Computed properties of RuNi4Si10 (R-3m)

This crystal was derived from CoNi4Si10 (R-3m; itself made from NiSi2 by substitution) by replacing Co by Ru.

Method
PBEsol: plane-wave DFT (VASP), gave the structure
SevenNet-0: machine-learned potential, relaxed for itself

Computing times, on virtual CPUs of a shared server
Method | k-points | One run
PBEsol (VASP) | 9×9×9 | 3.7 min on 12 CPUs
SevenNet-0 | n/a | under 1 s on 1 CPU
One run is the wall time to compute the 15-atom cell from scratch, at fixed geometry with those k-points, plus any analysis of its bands, orbitals and charges, which differs between methods.

The density of states is a broadened average over interpolated bands, and can be 20% or more from the value at the Fermi level itself. The properties listed below are for a state with no moment on Ni.

Structure
{"space_group": "R-3m (No. 166, hexagonal axes)", "abc_angstrom": [3.824, 3.824, 47.492], "angles": [90, 90, 120], "sites": [["Si", "6c", 0, 0, 0.4512], ["Si", "6c", 0, 0, 0.2486], ["Si", "6c", 0, 0, 0.0512], ["Si", "6c", 0, 0, 0.353], ["Si", "6c", 0, 0, 0.1501], ["Ru", "3a", 0, 0, 0], ["Ni", "6c", 0, 0, 0.1991], ["Ni", "6c", 0, 0, 0.4029]]}

Properties
Property | Method and value
Formation energy (eV/atom) | PBEsol gives −0.444, SevenNet-0 gives −0.393
Volume per atom (Å³) | PBEsol gives 13.36, SevenNet-0 gives 13.71
Bulk modulus (GPa) | SevenNet-0 gives 151
Density of states within 0.4 eV of E_F (states/eV per atom) | PBEsol gives 0.27

It has no band gap in PBEsol. The tight-binding model GFN1-xTB disagrees on the volume per atom, giving 15.23 Å³.

Stability
At 0 K, SevenNet-0 finds it unstable, with imaginary vibration in a supercell of 60 atoms (down to 67i cm⁻¹).